Crystal record: Li8Si (I4/mmm)

This crystal was built from Cu8Si (I4/mmm) by replacing Cu by Li.

r2SCAN: meta-GGA DFT (VASP), gave the structure
PET-OMAD-S: machine-learned potential, relaxed for itself

Computing times, on virtual CPUs of a shared Intel Xeon server
Method | k-points | One run
r2SCAN (VASP) | 9×9×9 | 5.6 min on 4 CPUs
MS-B86bl (VASP) | 9×9×9 | 8.8 min on 2 CPUs
PET-OMAD-S | n/a | under 1 s on 1 CPU
One run is the wall time to compute the 9-atom cell from scratch, at fixed geometry with those k-points, plus any analysis of its bands, orbitals and charges, which differs between methods.

In a related crystal, the density of states at E_F still moved on a denser k-mesh. The density of states is a broadened average over interpolated bands, and can be 20% or more from the value at the Fermi level itself. A review of the runs doubts the density of states from r2SCAN (VASP) and MS-B86bl (VASP), as the k-mesh, or the interpolation on it, may be too coarse.

The crystal is tetragonal (I4/mmm). Its primitive cell in POSCAR format:
Li8Si
1.0
-4.2097 4.2097 2.1953
4.2097 -4.2097 2.1953
4.2097 4.2097 -2.1953
Si Li
1 8
Direct
0 0 0
0.3494 0.3494 0.6987
0.6506 0.6506 0.3013
0.3494 0.6506 0
0.6506 0.3494 0
0 0.3141 0.3141
0 0.6859 0.6859
0.3141 0 0.3141
0.6859 0 0.6859

Method | Formation energy (eV/atom) | Volume per atom (Å³) | Density of states at E_F (states/eV per atom)
r2SCAN | −0.100 | 17.29 | 0.28
PET-OMAD-S | −0.092 | 17.17 | n/a

It has no band gap in r2SCAN, and the states at the Fermi level are mainly Si p, Li p and Li s.

At 0 K, PET-OMAD-S finds almost no stiffness against one strain.